Crystal record: Pb3Tl2O5F2 (I4/mmm)

Pb3Tl2O5F2 was built from Ba3In2O5Cl2 (I4/mmm) by replacing Cl by F, then replacing Ba by Pb, then replacing In by Tl.

Method
Structure relaxed by PBEsol in a DFT program. Also run on that structure: the hybrid HSE06 and r2SCAN. Relaxed separately: the machine-learned potential SevenNet-l3i5.

Computing times, on virtual CPUs of a shared Intel Xeon (Granite Rapids) server
Method | k-points | One run
PBEsol | 8×8×8 | 1.9 min on 1 CPU
r2SCAN | 8×8×8 | 3.1 min on 1 CPU
HSE06 | 5×5×5 | 2.9 min on 4 CPUs
SevenNet-l3i5 | n/a | under 1 s on 1 CPU
One run is the wall time to compute the 12-atom cell from scratch, at fixed geometry with those k-points, plus any analysis of its bands, orbitals and charges, which differs between methods.

A machine-learned potential finds that this structure, once disturbed, distorts and gains at least 143 meV per atom. The HSE06 k-mesh misses a band edge, which was reached by a step of 0.35 eV along the PBEsol bands. Spin-orbit coupling is left out of the properties listed below, though the crystal holds Pb and Tl.

Properties
Property | Method and value
Band gap (eV) | PBEsol gives 0.19, HSE06 gives 1.37, r2SCAN gives 0.58
Formation energy (eV/atom) | PBEsol gives −1.056, SevenNet-l3i5 gives −1.080
Volume per atom (Å³) | PBEsol gives 16.74, SevenNet-l3i5 gives 17.47
Harmonic-mean electron mass (m_e) | r2SCAN gives 0.323
Harmonic-mean hole mass (m_e) | r2SCAN gives 0.67
Highest TO phonon at Γ (cm⁻¹) | PBEsol gives 580, SevenNet-l3i5 gives 536

Stability
At 0 K, PBEsol finds it unstable, with imaginary vibration at the zone centre (down to 211i cm⁻¹).

Structure
The crystal is tetragonal, I4/mmm (No. 139), with a = 4.266 Å, c = 22.082 Å. Its sites are O 8g (0, 1/2, 0.1136), 2a (0, 0, 0); F 4e (0, 0, 0.2086); Tl 4e (0, 0, 0.0991); Pb 4e (0, 0, 0.3228), 2b (0, 0, 1/2). Tl has 1 F at 2.42 and 5 O at 2.16 to 2.19 Å.